Relaxed structures: HfTi2SiC4

Biaxial strain was applied to HfTi2SiC4 in the (0001) plane. Positive strain is tensile. Indices refer to the conventional cell of the ordered crystal (P3m1). The atoms and the rest of the lattice relaxed, so that the only stress is the imposed one.

HfTi2SiC4 (P3m1), relaxed in LDA (GPAW):
{"group": "P3m1", "cell": {"a": 3.338, "c": 10.382}, "sites": [["C", "1a", 0, 0, 0.4932], ["C", "1a", 0, 0, 0.9834], ["C", "1b", "1/3", "2/3", 0.2687], ["C", "1c", "2/3", "1/3", 0.7414], ["Hf", "1a", 0, 0, 0.1938], ["Si", "1b", "1/3", "2/3", 0.4463], ["Ti", "1a", 0, 0, 0.6925], ["Ti", "1c", "2/3", "1/3", 0.9328]]}

HfTi2SiC4 (P3m1), relaxed in r2SCAN+D3(BJ)-ATM (our DFT code):
{"group": "P3m1", "cell": {"a": 3.36, "c": 10.573}, "sites": [["C", "1a", 0, 0, 0.4924], ["C", "1a", 0, 0, 0.9871], ["C", "1b", "1/3", "2/3", 0.2693], ["C", "1c", "2/3", "1/3", 0.7418], ["Hf", "1a", 0, 0, 0.1956], ["Si", "1b", "1/3", "2/3", 0.4439], ["Ti", "1a", 0, 0, 0.6897], ["Ti", "1c", "2/3", "1/3", 0.9321]]}

HfTi2SiC4 (P3m1), relaxed in TM (VASP):
{"group": "P3m1", "cell": {"a": 3.37, "c": 10.503}, "sites": [["C", "1a", 0, 0, 0.491], ["C", "1a", 0, 0, 0.9866], ["C", "1b", "1/3", "2/3", 0.269], ["C", "1c", "2/3", "1/3", 0.741], ["Hf", "1a", 0, 0, 0.1964], ["Si", "1b", "1/3", "2/3", 0.4445], ["Ti", "1a", 0, 0, 0.6904], ["Ti", "1c", "2/3", "1/3", 0.933]]}

HfTi2SiC4 (P3m1), -0.8% biaxial strain in the (0001) plane, relaxed in r2SCAN (our DFT code):
{"group": "P3m1", "cell": {"a": 3.341, "c": 10.694}, "sites": [["C", "1a", 0, 0, 0.4926], ["C", "1a", 0, 0, 0.9885], ["C", "1b", "1/3", "2/3", 0.2703], ["C", "1c", "2/3", "1/3", 0.7424], ["Hf", "1a", 0, 0, 0.195], ["Si", "1b", "1/3", "2/3", 0.4435], ["Ti", "1a", 0, 0, 0.6882], ["Ti", "1c", "2/3", "1/3", 0.9315]]}

HfTi2SiC4 (P3m1), -0.8% biaxial strain in the (0001) plane, relaxed in PBEsol (our DFT code):
{"group": "P3m1", "cell": {"a": 3.332, "c": 10.581}, "sites": [["C", "1a", 0, 0, 0.4932], ["C", "1a", 0, 0, 0.9859], ["C", "1b", "1/3", "2/3", 0.27], ["C", "1c", "2/3", "1/3", 0.7421], ["Hf", "1a", 0, 0, 0.1935], ["Si", "1b", "1/3", "2/3", 0.4454], ["Ti", "1a", 0, 0, 0.6901], ["Ti", "1c", "2/3", "1/3", 0.9318]]}

HfTi2SiC4 (P3m1), -0.8% biaxial strain in the (0001) plane, relaxed in LDA (GPAW):
{"group": "P3m1", "cell": {"a": 3.311, "c": 10.49}, "sites": [["C", "1a", 0, 0, 0.4934], ["C", "1a", 0, 0, 0.9852], ["C", "1b", "1/3", "2/3", 0.2699], ["C", "1c", "2/3", "1/3", 0.742], ["Hf", "1a", 0, 0, 0.1931], ["Si", "1b", "1/3", "2/3", 0.4459], ["Ti", "1a", 0, 0, 0.6906], ["Ti", "1c", "2/3", "1/3", 0.9319]]}

HfTi2SiC4 (P3m1), -0.8% biaxial strain in the (0001) plane, relaxed in r2SCAN+D3(BJ)-ATM (our DFT code):
{"group": "P3m1", "cell": {"a": 3.333, "c": 10.665}, "sites": [["C", "1a", 0, 0, 0.4925], ["C", "1a", 0, 0, 0.9884], ["C", "1b", "1/3", "2/3", 0.2704], ["C", "1c", "2/3", "1/3", 0.7423], ["Hf", "1a", 0, 0, 0.1949], ["Si", "1b", "1/3", "2/3", 0.4438], ["Ti", "1a", 0, 0, 0.6882], ["Ti", "1c", "2/3", "1/3", 0.9314]]}

HfTi2SiC4 (P3m1), -0.8% biaxial strain in the (0001) plane, relaxed in TM (VASP):
{"group": "P3m1", "cell": {"a": 3.344, "c": 10.609}, "sites": [["C", "1a", 0, 0, 0.4912], ["C", "1a", 0, 0, 0.9882], ["C", "1b", "1/3", "2/3", 0.2703], ["C", "1c", "2/3", "1/3", 0.7416], ["Hf", "1a", 0, 0, 0.1956], ["Si", "1b", "1/3", "2/3", 0.4442], ["Ti", "1a", 0, 0, 0.6887], ["Ti", "1c", "2/3", "1/3", 0.9322]]}

HfTi2SiC4 (P3m1), +0.8% biaxial strain in the (0001) plane, relaxed in r2SCAN (our DFT code):
{"group": "P3m1", "cell": {"a": 3.395, "c": 10.511}, "sites": [["C", "1a", 0, 0, 0.4923], ["C", "1a", 0, 0, 0.986], ["C", "1b", "1/3", "2/3", 0.268], ["C", "1c", "2/3", "1/3", 0.7415], ["Hf", "1a", 0, 0, 0.1964], ["Si", "1b", "1/3", "2/3", 0.4438], ["Ti", "1a", 0, 0, 0.6911], ["Ti", "1c", "2/3", "1/3", 0.9329]]}

HfTi2SiC4 (P3m1), +0.8% biaxial strain in the (0001) plane, relaxed in PBEsol (our DFT code):
{"group": "P3m1", "cell": {"a": 3.385, "c": 10.365}, "sites": [["C", "1a", 0, 0, 0.4929], ["C", "1a", 0, 0, 0.9823], ["C", "1b", "1/3", "2/3", 0.2674], ["C", "1c", "2/3", "1/3", 0.741], ["Hf", "1a", 0, 0, 0.1949], ["Si", "1b", "1/3", "2/3", 0.4461], ["Ti", "1a", 0, 0, 0.6939], ["Ti", "1c", "2/3", "1/3", 0.9335]]}

HfTi2SiC4 (P3m1), +0.8% biaxial strain in the (0001) plane, relaxed in LDA (GPAW):
{"group": "P3m1", "cell": {"a": 3.364, "c": 10.266}, "sites": [["C", "1a", 0, 0, 0.493], ["C", "1a", 0, 0, 0.9813], ["C", "1b", "1/3", "2/3", 0.2672], ["C", "1c", "2/3", "1/3", 0.7408], ["Hf", "1a", 0, 0, 0.1945], ["Si", "1b", "1/3", "2/3", 0.4467], ["Ti", "1a", 0, 0, 0.6947], ["Ti", "1c", "2/3", "1/3", 0.9338]]}

HfTi2SiC4 (P3m1), +0.8% biaxial strain in the (0001) plane, relaxed in r2SCAN+D3(BJ)-ATM (our DFT code):
{"group": "P3m1", "cell": {"a": 3.387, "c": 10.478}, "sites": [["C", "1a", 0, 0, 0.4923], ["C", "1a", 0, 0, 0.9857], ["C", "1b", "1/3", "2/3", 0.2681], ["C", "1c", "2/3", "1/3", 0.7414], ["Hf", "1a", 0, 0, 0.1964], ["Si", "1b", "1/3", "2/3", 0.4441], ["Ti", "1a", 0, 0, 0.6912], ["Ti", "1c", "2/3", "1/3", 0.9329]]}

HfTi2SiC4 (P3m1), +0.8% biaxial strain in the (0001) plane, relaxed in TM (VASP):
{"group": "P3m1", "cell": {"a": 3.398, "c": 10.39}, "sites": [["C", "1a", 0, 0, 0.4906], ["C", "1a", 0, 0, 0.985], ["C", "1b", "1/3", "2/3", 0.2676], ["C", "1c", "2/3", "1/3", 0.7403], ["Hf", "1a", 0, 0, 0.1973], ["Si", "1b", "1/3", "2/3", 0.4448], ["Ti", "1a", 0, 0, 0.6923], ["Ti", "1c", "2/3", "1/3", 0.934]]}

HfTi2SiC4 (P3m1), +1.6% biaxial strain in the (0001) plane, relaxed in r2SCAN (our DFT code):
{"group": "P3m1", "cell": {"a": 3.422, "c": 10.414}, "sites": [["C", "1a", 0, 0, 0.4921], ["C", "1a", 0, 0, 0.9846], ["C", "1b", "1/3", "2/3", 0.2667], ["C", "1c", "2/3", "1/3", 0.7411], ["Hf", "1a", 0, 0, 0.1972], ["Si", "1b", "1/3", "2/3", 0.4439], ["Ti", "1a", 0, 0, 0.6927], ["Ti", "1c", "2/3", "1/3", 0.9336]]}

HfTi2SiC4 (P3m1), +1.6% biaxial strain in the (0001) plane, relaxed in PBEsol (our DFT code):
{"group": "P3m1", "cell": {"a": 3.412, "c": 10.248}, "sites": [["C", "1a", 0, 0, 0.4926], ["C", "1a", 0, 0, 0.9802], ["C", "1b", "1/3", "2/3", 0.266], ["C", "1c", "2/3", "1/3", 0.7404], ["Hf", "1a", 0, 0, 0.1956], ["Si", "1b", "1/3", "2/3", 0.4465], ["Ti", "1a", 0, 0, 0.6961], ["Ti", "1c", "2/3", "1/3", 0.9345]]}

HfTi2SiC4 (P3m1), +1.6% biaxial strain in the (0001) plane, relaxed in LDA (GPAW):
{"group": "P3m1", "cell": {"a": 3.391, "c": 10.145}, "sites": [["C", "1a", 0, 0, 0.4927], ["C", "1a", 0, 0, 0.9791], ["C", "1b", "1/3", "2/3", 0.2657], ["C", "1c", "2/3", "1/3", 0.7403], ["Hf", "1a", 0, 0, 0.1953], ["Si", "1b", "1/3", "2/3", 0.4472], ["Ti", "1a", 0, 0, 0.697], ["Ti", "1c", "2/3", "1/3", 0.9348]]}

HfTi2SiC4 (P3m1), +1.6% biaxial strain in the (0001) plane, relaxed in r2SCAN+D3(BJ)-ATM (our DFT code):
{"group": "P3m1", "cell": {"a": 3.414, "c": 10.378}, "sites": [["C", "1a", 0, 0, 0.4921], ["C", "1a", 0, 0, 0.9842], ["C", "1b", "1/3", "2/3", 0.2668], ["C", "1c", "2/3", "1/3", 0.7409], ["Hf", "1a", 0, 0, 0.1972], ["Si", "1b", "1/3", "2/3", 0.4443], ["Ti", "1a", 0, 0, 0.6929], ["Ti", "1c", "2/3", "1/3", 0.9337]]}

HfTi2SiC4 (P3m1), +1.6% biaxial strain in the (0001) plane, relaxed in TM (VASP):
{"group": "P3m1", "cell": {"a": 3.425, "c": 10.265}, "sites": [["C", "1a", 0, 0, 0.4903], ["C", "1a", 0, 0, 0.9828], ["C", "1b", "1/3", "2/3", 0.2659], ["C", "1c", "2/3", "1/3", 0.7397], ["Hf", "1a", 0, 0, 0.1982], ["Si", "1b", "1/3", "2/3", 0.4452], ["Ti", "1a", 0, 0, 0.6947], ["Ti", "1c", "2/3", "1/3", 0.9351]]}

HfTi2SiC4 (P3m1), +1.6% biaxial strain in the (0001) plane, other dimensions held, relaxed in r2SCAN (our DFT code):
{"group": "P3m1", "cell": {"a": 3.422, "c": 10.605}, "sites": [["C", "1a", 0, 0, 0.4925], ["C", "1a", 0, 0, 0.9866], ["C", "1b", "1/3", "2/3", 0.2677], ["C", "1c", "2/3", "1/3", 0.7419], ["Hf", "1a", 0, 0, 0.1967], ["Si", "1b", "1/3", "2/3", 0.4429], ["Ti", "1a", 0, 0, 0.6909], ["Ti", "1c", "2/3", "1/3", 0.9328]]}

HfTi2SiC4 (P3m1), +1.6% biaxial strain in the (0001) plane, other dimensions held, relaxed in PBEsol (our DFT code):
{"group": "P3m1", "cell": {"a": 3.412, "c": 10.476}, "sites": [["C", "1a", 0, 0, 0.4931], ["C", "1a", 0, 0, 0.9833], ["C", "1b", "1/3", "2/3", 0.2672], ["C", "1c", "2/3", "1/3", 0.7415], ["Hf", "1a", 0, 0, 0.1951], ["Si", "1b", "1/3", "2/3", 0.445], ["Ti", "1a", 0, 0, 0.6934], ["Ti", "1c", "2/3", "1/3", 0.9333]]}

HfTi2SiC4 (P3m1), +1.6% biaxial strain in the (0001) plane, other dimensions held, relaxed in LDA (GPAW):
{"group": "P3m1", "cell": {"a": 3.391, "c": 10.381}, "sites": [["C", "1a", 0, 0, 0.4932], ["C", "1a", 0, 0, 0.9825], ["C", "1b", "1/3", "2/3", 0.267], ["C", "1c", "2/3", "1/3", 0.7414], ["Hf", "1a", 0, 0, 0.1948], ["Si", "1b", "1/3", "2/3", 0.4455], ["Ti", "1a", 0, 0, 0.6941], ["Ti", "1c", "2/3", "1/3", 0.9335]]}

HfTi2SiC4 (P3m1), +1.6% biaxial strain in the (0001) plane, other dimensions held, relaxed in r2SCAN+D3(BJ)-ATM (our DFT code):
{"group": "P3m1", "cell": {"a": 3.414, "c": 10.574}, "sites": [["C", "1a", 0, 0, 0.4925], ["C", "1a", 0, 0, 0.9864], ["C", "1b", "1/3", "2/3", 0.2678], ["C", "1c", "2/3", "1/3", 0.7417], ["Hf", "1a", 0, 0, 0.1966], ["Si", "1b", "1/3", "2/3", 0.4432], ["Ti", "1a", 0, 0, 0.691], ["Ti", "1c", "2/3", "1/3", 0.9328]]}

HfTi2SiC4 (P3m1), +1.6% biaxial strain in the (0001) plane, other dimensions held, relaxed in TM (VASP):
{"group": "P3m1", "cell": {"a": 3.425, "c": 10.502}, "sites": [["C", "1a", 0, 0, 0.491], ["C", "1a", 0, 0, 0.9858], ["C", "1b", "1/3", "2/3", 0.2673], ["C", "1c", "2/3", "1/3", 0.7409], ["Hf", "1a", 0, 0, 0.1975], ["Si", "1b", "1/3", "2/3", 0.4437], ["Ti", "1a", 0, 0, 0.6921], ["Ti", "1c", "2/3", "1/3", 0.9338]]}
